Monoclinic Ga2Al2NSb3 from first principles

This crystal was modelled from Ga2Al2PSb3 (Pm; itself made from GaSb by substitution) by replacing P by N.

PBEsol: plane-wave DFT (VASP), gave the structure
MACE-MPA-0: machine-learned potential, relaxed for itself

Computing times, on virtual CPUs of a shared server
Method | k-points | One run
PBEsol (VASP) | 6×10×6 | 3.5 min on 2 CPUs
r2SCAN (VASP) | 6×10×6 | 3.8 min on 6 CPUs
HSEsol (VASP) | 3×5×3 | 6.9 min on 4 CPUs
MACE-MPA-0 | n/a | under 1 s on 1 CPU
One run is the wall time to compute the 8-atom cell from scratch, at fixed geometry with those k-points, plus any analysis of its bands, orbitals and charges, which differs between methods.

A machine-learned potential finds that this structure, once disturbed, distorts and gains at least 38 meV per atom. The density of states is a broadened average over interpolated bands, and can be 20% or more from the value at the Fermi level itself.

data_Ga2Al2NSb3
_symmetry_space_group_name_H-M 'Pm'
_symmetry_Int_Tables_number 6
_cell_length_a 6.615
_cell_length_b 4.02
_cell_length_c 7.1
_cell_angle_alpha 90
_cell_angle_beta 90.81
_cell_angle_gamma 90
loop_
_atom_site_label
_atom_site_fract_x
_atom_site_fract_y
_atom_site_fract_z
Al1 0.905 0.5 0.3292
Al2 0.0268 0 0.84
N1 0.6213 0.5 0.3372
Ga1 0.5315 0 0.2262
Ga2 0.5312 0.5 0.6016
Sb1 0.1199 0 0.1943
Sb2 0.1366 0.5 0.6342
Sb3 0.6281 0 0.8374

Method | Formation energy (eV/atom) | Volume per atom (Å³) | Density of states at E_F (states/eV per atom)
PBEsol | −0.019 | 23.60 | 0.22
MACE-MPA-0 | −0.087 | 24.88 | n/a

It has no band gap in PBEsol.

At 0 K, MACE-MPA-0 finds it unstable, with imaginary vibration at the zone centre (down to 85i cm⁻¹).